Relaxed structures: SrCaTe2

The crystal structure of SrCaTe2 was changed from P4/mmm to R-3m or R3m. The composition was held, and the atoms and the lattice relaxed within each structure's symmetry.

SrCaTe2 (P4/mmm), relaxed in MS0 (VASP):
{"group": "P4/mmm", "cell": {"a": 4.657, "c": 6.589}, "sites": [["Ca", "1d", 0.5, 0.5, 0.5], ["Sr", "1a", 0, 0, 0], ["Te", "1b", 0, 0, 0.5], ["Te", "1c", 0.5, 0.5, 0]]}

SrCaTe2 (P4/mmm), relaxed in optB88-vdW (SIESTA):
{"group": "P4/mmm", "cell": {"a": 4.63, "c": 6.546}, "sites": [["Ca", "1d", 0.5, 0.5, 0.5], ["Sr", "1a", 0, 0, 0], ["Te", "1b", 0, 0, 0.5], ["Te", "1c", 0.5, 0.5, 0]]}

SrCaTe2 (R-3m), relaxed in optB88-vdW (SIESTA):
{"group": "R-3m", "cell": {"a": 4.619, "c": 22.676}, "sites": [["Ca", "3b", 0, 0, 0.5], ["Sr", "3a", 0, 0, 0], ["Te", "6c", 0, 0, 0.2457]]}

SrCaTe2 (R3m), relaxed in MS0 (VASP):
{"group": "R3m", "cell": {"a": 4.569, "c": 23.79}, "sites": [["Ca", "3a", 0, 0, 0.831], ["Sr", "3a", 0, 0, 0], ["Te", "3a", 0, 0, 0.2436], ["Te", "3a", 0, 0, 0.4205]]}

SrCaTe2 (R3m), relaxed in optB88-vdW (SIESTA):
{"group": "R3m", "cell": {"a": 4.541, "c": 23.713}, "sites": [["Ca", "3a", 0, 0, 0.831], ["Sr", "3a", 0, 0, 0], ["Te", "3a", 0, 0, 0.2433], ["Te", "3a", 0, 0, 0.4208]]}
